Co3Ru3Ni2Cu6 (Amm2)

This crystal was modelled from Co3NiCu3 (I4mm; itself made from Cu by substitution) by replacing 50% of the Co by Ru in an ordered pattern.

Method
PBEsol: plane-wave DFT, gave the structure
SevenNet-0: machine-learned potential, relaxed for itself
r2SCAN: meta-GGA DFT, relaxed for itself

Computing times, on virtual CPUs of a shared AMD EPYC server
Method | k-points | One run
PBEsol | 9×8×8 | 2.2 min on 6 CPUs
r2SCAN | 9×8×8 | 2.1 min on 6 CPUs
SevenNet-0 | n/a | under 1 s on 1 CPU
One run is the wall time to compute the 14-atom cell from scratch, at fixed geometry with those k-points, plus any analysis of its bands, orbitals and charges, which differs between methods.

Bulk Co3Ru3Ni2Cu6 was computed with parallel spins. At its relaxed geometry under PBEsol, one antiparallel start ends within 15 meV per magnetic atom, so the true order is left open.

Properties
Property | PBEsol | SevenNet-0 | r2SCAN
Formation energy (eV/atom) | 0.154 | 0.162 | n/a
Spin moment per atom (μB) | 0.26 | n/a | 0.83
Volume per atom (Å³) | 11.48 | 12.14 | n/a
Bulk modulus (GPa) | n/a | 160 | n/a

It has no band gap in PBEsol, and the states at the Fermi level are mainly Co d and Ru d.

Stability
At 0 K, SevenNet-0 finds a vibration that is very soft or unstable. In PBEsol it is unstable against its elements.

Structure
The crystal is orthorhombic (Amm2). Its primitive cell in POSCAR format:
Co3Ru3Ni2Cu6
1.0
-2.5405 2.5405 0
-2.5393 -2.5393 0
1.2697 1.2697 12.452
Ru Co Ni Cu
3 3 2 6
Direct
0 0.4265 0.8529
0 0.8579 0.7159
0 0.1455 0.2911
0.5 0.9251 0.8502
0.5 0.3595 0.719
0.5 0.6459 0.2919
0.5 0.2138 0.4277
0 0.7139 0.4279
0 0.0011 0.0023
0.5 0.5004 0.0008
0 0.2836 0.5671
0.5 0.7838 0.5676
0.5 0.0714 0.1429
0 0.5714 0.1429